Relaxed structures: MnNi3

In MnNi3, a fraction x of the Mn atoms was replaced by Pt. Every composition used one cell of 12 atoms with 3 of these sites, and the atoms and the lattice relaxed.

MnNi3 (R-3m), spin-polarized, relaxed in r2SCAN (our DFT code):
{"group": "R-3m", "cell": {"a": 5.015, "c": 6.145}, "sites": [["Mn", "3a", 0, 0, 0], ["Ni", "9e", 0, 0.5, 0]]}

MnNi3 (R-3m), spin-polarized, relaxed in PBEsol (our DFT code):
{"group": "R-3m", "cell": {"a": 4.958, "c": 6.07}, "sites": [["Mn", "3a", 0, 0, 0], ["Ni", "9e", 0, 0.5, 0]]}

MnNi3 (started in R-3m), spin-polarized, relaxed in SOGGA11 (VASP):
{"group": "Pm-3m", "cell": {"a": 3.66}, "sites": [["Mn", "1a", 0, 0, 0], ["Ni", "3c", 0, 0.5, 0.5]]}

MnNi3 (R-3m), spin-polarized, relaxed in HSE06 (our DFT code):
{"group": "R-3m", "cell": {"a": 5.082, "c": 6.212}, "sites": [["Mn", "3a", 0, 0, 0], ["Ni", "9e", 0, 0.5, 0]]}

MnNi3 (started in R-3m), spin-polarized, relaxed in HSE12 (our DFT code):
{"group": "Pm-3m", "cell": {"a": 3.601}, "sites": [["Mn", "1a", 0, 0, 0], ["Ni", "3c", 0, 0.5, 0.5]]}

Mn2PtNi9 (P-3m1), spin-polarized, relaxed in SOGGA11 (VASP):
{"group": "P-3m1", "cell": {"a": 5.205, "c": 6.393}, "sites": [["Mn", "2d", "1/3", "2/3", 0.6605], ["Ni", "3e", 0, 0.5, 0], ["Ni", "6i", 0.1662, 0.3325, 0.3336], ["Pt", "1a", 0, 0, 0]]}

Mn2PtNi9 (P-3m1), spin-polarized, relaxed in HSE06 (our DFT code):
{"group": "P-3m1", "cell": {"a": 5.143, "c": 6.388}, "sites": [["Mn", "2d", "1/3", "2/3", 0.6666], ["Ni", "3e", 0, 0.5, 0], ["Ni", "6i", 0.1708, 0.3416, 0.3328], ["Pt", "1a", 0, 0, 0]]}

Mn2PtNi9 (P-3m1), spin-polarized, relaxed in HSE12 (our DFT code):
{"group": "P-3m1", "cell": {"a": 5.199, "c": 6.31}, "sites": [["Mn", "2d", "1/3", "2/3", 0.6558], ["Ni", "3e", 0, 0.5, 0], ["Ni", "6i", 0.1633, 0.3267, 0.3353], ["Pt", "1a", 0, 0, 0]]}

MnPt2Ni9 (P-3m1), spin-polarized, relaxed in r2SCAN (our DFT code):
{"group": "P-3m1", "cell": {"a": 5.094, "c": 6.261}, "sites": [["Mn", "1a", 0, 0, 0], ["Ni", "3e", 0, 0.5, 0], ["Ni", "6i", 0.1661, 0.3321, 0.3322], ["Pt", "2d", "1/3", "2/3", 0.6744]]}

MnPt2Ni9 (P-3m1), spin-polarized, relaxed in SOGGA11 (VASP):
{"group": "P-3m1", "cell": {"a": 5.224, "c": 6.416}, "sites": [["Mn", "1a", 0, 0, 0], ["Ni", "3e", 0, 0.5, 0], ["Ni", "6i", 0.1669, 0.3339, 0.3343], ["Pt", "2d", "1/3", "2/3", 0.6752]]}

PtNi3 (R-3m), spin-polarized, relaxed in r2SCAN (our DFT code):
{"group": "R-3m", "cell": {"a": 5.122, "c": 6.283}, "sites": [["Ni", "9e", 0, 0.5, 0], ["Pt", "3a", 0, 0, 0]]}

PtNi3 (R-3m), spin-polarized, relaxed in SOGGA11 (VASP):
{"group": "R-3m", "cell": {"a": 5.24, "c": 6.421}, "sites": [["Ni", "9e", 0, 0.5, 0], ["Pt", "3a", 0, 0, 0]]}
